Relaxed structures: RhPtPd6

In RhPtPd6, one Pd atom in 24 (next to 8 Pd, 2 Pt and 2 Rh) was replaced by Co, Ni or Ag. All runs used one cell of 32 atoms, in which the atoms and the lattice relaxed.

RhPtPd6 (P4/mmm), relaxed in PBEsol:
{"group": "P4/mmm", "cell": {"a": 3.866, "c": 7.737}, "sites": [["Pd", "1c", 0.5, 0.5, 0], ["Pd", "1d", 0.5, 0.5, 0.5], ["Pd", "4i", 0, 0.5, 0.2466], ["Pt", "1b", 0, 0, 0.5], ["Rh", "1a", 0, 0, 0]]}

RhPtPd6 (P4/mmm), relaxed in HSE06:
{"group": "P4/mmm", "cell": {"a": 3.882, "c": 7.813}, "sites": [["Pd", "1c", 0.5, 0.5, 0], ["Pd", "1d", 0.5, 0.5, 0.5], ["Pd", "4i", 0, 0.5, 0.2449], ["Pt", "1b", 0, 0, 0.5], ["Rh", "1a", 0, 0, 0]]}

RhPtPd6 (P4/mmm), relaxed in HISS:
{"group": "P4/mmm", "cell": {"a": 3.874, "c": 7.822}, "sites": [["Pd", "1c", 0.5, 0.5, 0], ["Pd", "1d", 0.5, 0.5, 0.5], ["Pd", "4i", 0, 0.5, 0.2444], ["Pt", "1b", 0, 0, 0.5], ["Rh", "1a", 0, 0, 0]]}

Co substituting for Pd (next to 8 Pd, 2 Pt and 2 Rh) in RhPtPd6 (P4/mmm), 1 in 24, spin-polarized, relaxed in PBEsol:
32
Lattice="0 7.7184 0 -7.7073 0 0 -3.8536 -3.8592 7.7299" pbc="T T T"
Rh -7.707 0.031 0.023
Rh -3.854 0.008 0.017
Pd -5.815 1.93 0.022
Pd -1.892 1.93 0.022
Rh -7.707 3.828 0.023
Rh -3.854 3.852 0.017
Pd -5.793 5.789 0.012
Pd -1.915 5.789 0.012
Pd -5.813 0.032 1.909
Pd -1.894 0.032 1.909
Co -7.707 1.93 1.884
Pd -3.854 1.93 1.907
Pd -5.813 3.828 1.909
Pd -1.894 3.828 1.909
Pd -7.707 5.789 1.908
Pd -3.854 5.789 1.907
Pt -7.707 0.023 3.846
Pt -3.854 0.006 3.849
Pd -9.605 1.93 3.844
Pd -5.81 1.93 3.844
Pt -7.707 3.836 3.846
Pt -3.854 3.854 3.849
Pd -9.624 5.789 3.855
Pd -5.791 5.789 3.855
Pd -7.707 -1.93 5.834
Pd -3.854 -1.93 5.8
Pd -9.633 0.001 5.823
Pd -5.781 0.001 5.823
Pd -7.707 1.93 5.843
Pd -3.854 1.93 5.811
Pd -9.633 3.859 5.823
Pd -5.781 3.859 5.823

Co substituting for Pd (next to 8 Pd, 2 Pt and 2 Rh) in RhPtPd6 (P4/mmm), 1 in 24, spin-polarized, relaxed in r2SCAN (doubtful):
32
Lattice="0 7.7639 0 -7.7996 0 0 -3.8998 -3.8819 7.8157" pbc="T T T"
Rh -7.8 0.03 0.022
Rh -3.9 0.012 0.012
Pd -5.882 1.941 0.018
Pd -1.917 1.941 0.018
Rh -7.8 3.852 0.022
Rh -3.9 3.87 0.012
Pd -5.849 5.823 0.017
Pd -1.951 5.823 0.017
Pd -5.881 0.034 1.929
Pd -1.919 0.034 1.929
Co -7.8 1.941 1.9
Pd -3.9 1.941 1.926
Pd -5.881 3.848 1.929
Pd -1.919 3.848 1.929
Pd -7.8 5.823 1.922
Pd -3.9 5.823 1.932
Pt -7.8 0.026 3.885
Pt -3.9 0.012 3.9
Pd -9.726 1.941 3.889
Pd -5.873 1.941 3.889
Pt -7.8 3.856 3.885
Pt -3.9 3.87 3.9
Pd -5.856 5.823 3.894
Pd -1.944 5.823 3.894
Pd -7.8 -1.941 5.883
Pd -3.9 -1.941 5.867
Pd -9.745 0.001 5.889
Pd -5.854 0.001 5.889
Pd -7.8 1.941 5.905
Pd -3.9 1.941 5.906
Pd -9.745 3.881 5.889
Pd -5.854 3.881 5.889

Ni substituting for Pd (next to 8 Pd, 2 Pt and 2 Rh) in RhPtPd6 (P4/mmm), 1 in 24, spin-polarized, relaxed in PBEsol:
32
Lattice="0 7.7169 0 -7.7082 0 0 -3.8541 -3.8584 7.7223" pbc="T T T"
Rh -7.708 0.025 0.019
Rh -3.854 0.008 0.014
Pd -5.816 1.929 0.02
Pd -1.892 1.929 0.02
Rh -7.708 3.834 0.019
Rh -3.854 3.85 0.014
Pd -5.789 5.788 0.01
Pd -1.919 5.788 0.01
Pd -5.81 0.027 1.905
Pd -1.898 0.027 1.905
Ni -7.708 1.929 1.899
Pd -3.854 1.929 1.903
Pd -5.81 3.832 1.905
Pd -1.898 3.832 1.905
Pd -7.708 5.788 1.905
Pd -3.854 5.788 1.905
Pt -7.708 0.022 3.842
Pt -3.854 0.007 3.848
Pd -9.609 1.929 3.843
Pd -5.807 1.929 3.843
Pt -7.708 3.836 3.842
Pt -3.854 3.851 3.848
Pd -9.626 5.788 3.852
Pd -5.791 5.788 3.852
Pd -7.708 -1.929 5.827
Pd -3.854 -1.929 5.797
Pd -9.634 -0.001 5.818
Pd -5.782 -0.001 5.818
Pd -7.708 1.929 5.833
Pd -3.854 1.929 5.811
Pd -9.634 3.859 5.818
Pd -5.782 3.859 5.818

Ni substituting for Pd (next to 8 Pd, 2 Pt and 2 Rh) in RhPtPd6 (P4/mmm), 1 in 24, spin-polarized, relaxed in r2SCAN (doubtful):
32
Lattice="0 7.779 0 -7.7693 0 0 -3.8846 -3.8895 7.822" pbc="T T T"
Rh -7.769 0.022 0.015
Rh -3.885 0.007 0.011
Pd -5.862 1.945 0.02
Pd -1.908 1.945 0.02
Rh -7.769 3.867 0.015
Rh -3.885 3.882 0.011
Pd -5.828 5.834 0.014
Pd -1.942 5.834 0.014
Pd -5.861 0.033 1.929
Pd -1.909 0.033 1.929
Ni -7.769 1.945 1.921
Pd -3.885 1.945 1.925
Pd -5.861 3.856 1.929
Pd -1.909 3.856 1.929
Pd -7.769 5.834 1.923
Pd -3.885 5.834 1.934
Pt -7.769 0.025 3.891
Pt -3.885 0.008 3.902
Pd -9.689 1.945 3.893
Pd -5.849 1.945 3.893
Pt -7.769 3.865 3.891
Pt -3.885 3.881 3.902
Pd -9.703 5.834 3.9
Pd -5.835 5.834 3.9
Pd -7.769 -1.945 5.9
Pd -3.885 -1.945 5.876
Pd -9.708 -0.001 5.894
Pd -5.83 -0.001 5.894
Pd -7.769 1.945 5.907
Pd -3.885 1.945 5.896
Pd -9.708 3.89 5.894
Pd -5.83 3.89 5.894

Ag substituting for Pd (next to 8 Pd, 2 Pt and 2 Rh) in RhPtPd6 (P4/mmm), 1 in 24, relaxed in PBEsol:
32
Lattice="0 7.7449 0 -7.7409 0 0 -3.8705 -3.8725 7.7476" pbc="T T T"
Rh -3.87 0.004 0.005
Rh -3.87 3.869 0.005
Pd -5.806 -0.007 1.91
Pd -1.935 -0.007 1.91
Ag -7.741 1.936 1.925
Pd -3.87 1.936 1.911
Pd -5.806 3.88 1.91
Pd -1.935 3.88 1.91
Pd -7.741 5.809 1.907
Pd -3.87 5.809 1.912
Pd -5.801 -1.936 3.873
Pd -1.939 -1.936 3.873
Pt -7.741 -0.023 3.894
Pt -3.87 0.004 3.872
Pd -9.675 1.936 3.879
Pd -5.807 1.936 3.879
Pt -7.741 3.896 3.894
Pt -3.87 3.868 3.872
Pd -7.741 -1.936 5.849
Pd -3.87 -1.936 5.835
Pd -9.674 -0.001 5.837
Pd -5.808 -0.001 5.837
Pd -7.741 1.936 5.836
Pd -3.87 1.936 5.825
Pd -9.674 3.873 5.837
Pd -5.808 3.873 5.837
Pd -9.684 -1.936 7.745
Pd -5.798 -1.936 7.745
Rh -3.87 0.029 7.719
Pd -9.671 1.936 7.746
Pd -5.81 1.936 7.746
Rh -3.87 3.843 7.719

Ag substituting for Pd (next to 8 Pd, 2 Pt and 2 Rh) in RhPtPd6 (P4/mmm), 1 in 24, relaxed in r2SCAN:
32
Lattice="0 7.8029 0 -7.8 0 0 -3.9 -3.9014 7.8087" pbc="T T T"
Rh -3.9 0.004 0.006
Rh -3.9 3.897 0.006
Pd -5.852 -0.008 1.922
Pd -1.948 -0.008 1.922
Ag -7.8 1.951 1.942
Pd -3.9 1.951 1.923
Pd -5.852 3.909 1.922
Pd -1.948 3.909 1.922
Pd -7.8 5.852 1.917
Pd -3.9 5.852 1.925
Pd -5.847 -1.951 3.903
Pd -1.953 -1.951 3.903
Pt -7.8 -0.027 3.928
Pt -3.9 0.004 3.902
Pd -9.746 1.951 3.909
Pd -5.854 1.951 3.909
Pt -7.8 3.928 3.928
Pt -3.9 3.898 3.902
Pd -7.8 -1.951 5.903
Pd -3.9 -1.951 5.883
Pd -9.748 -0.001 5.886
Pd -5.852 -0.001 5.886
Pd -7.8 1.951 5.885
Pd -3.9 1.951 5.868
Pd -9.748 3.903 5.886
Pd -5.852 3.903 5.886
Pd -9.763 -1.951 7.808
Pd -5.837 -1.951 7.808
Rh -3.9 0.033 7.776
Pd -9.746 1.951 7.807
Pd -5.854 1.951 7.807
Rh -3.9 3.868 7.776

Ag substituting for Pd (next to 8 Pd, 2 Pt and 2 Rh) in RhPtPd6 (P4/mmm), 1 in 24, relaxed in HSE06:
32
Lattice="0 7.7788 0 -7.7819 0 0 -3.891 -3.8894 7.8208" pbc="T T T"
Rh -3.891 0.003 0.005
Pd -5.863 1.945 0.005
Pd -1.919 1.945 0.005
Rh -3.891 3.886 0.005
Pd -5.837 -0.01 1.913
Pd -1.945 -0.01 1.913
Pd -3.891 1.945 1.913
Pd -5.837 3.899 1.913
Pd -1.945 3.899 1.913
Pd -7.782 5.834 1.9
Pd -3.891 5.834 1.919
Ag -7.782 1.945 1.953
Pd -9.724 -1.945 3.911
Pd -5.84 -1.945 3.911
Pt -7.782 -0.035 3.945
Pt -3.891 0 3.912
Pd -9.72 1.945 3.913
Pd -5.843 1.945 3.913
Pt -7.782 3.924 3.945
Pt -3.891 3.89 3.912
Pd -7.782 -1.945 5.938
Pd -3.891 -1.945 5.901
Pd -9.724 -0.003 5.907
Pd -5.84 -0.003 5.907
Pd -7.782 1.945 5.906
Pd -3.891 1.945 5.868
Pd -9.724 3.892 5.907
Pd -5.84 3.892 5.907
Rh -3.891 0.04 7.775
Pd -9.731 1.945 7.812
Pd -5.833 1.945 7.812
Rh -3.891 3.849 7.775

Ag substituting for Pd (next to 8 Pd, 2 Pt and 2 Rh) in RhPtPd6 (P4/mmm), 1 in 24, relaxed in HISS:
32
Lattice="0 7.7731 0 -7.7806 0 0 -3.8903 -3.8866 7.8165" pbc="T T T"
Rh -3.89 0.005 0.009
Pd -5.914 1.943 0
Pd -1.867 1.943 0
Rh -3.89 3.882 0.009
Pd -5.83 -0.007 1.902
Pd -1.95 -0.007 1.902
Pd -3.89 1.943 1.894
Pd -5.83 3.893 1.902
Pd -1.95 3.893 1.902
Pd -7.781 5.83 1.929
Pd -3.89 5.83 1.902
Ag -7.781 1.943 1.969
Pt -3.89 0 3.908
Pd -9.706 1.943 3.913
Pd -5.856 1.943 3.913
Pt -3.89 3.886 3.908
Pd -9.703 5.83 3.905
Pd -5.858 5.83 3.905
Pt -7.781 -0.029 3.965
Pt -7.781 3.915 3.965
Pd -3.89 -1.943 5.845
Pd -3.89 1.943 5.829
Pd -9.715 -0.002 5.914
Pd -5.846 -0.002 5.914
Pd -9.715 3.888 5.914
Pd -5.846 3.888 5.914
Pd -7.781 -1.943 5.969
Pd -7.781 1.943 5.954
Rh -3.89 0.026 7.743
Rh -3.89 3.86 7.743
Pd -9.792 1.943 7.813
Pd -5.769 1.943 7.813
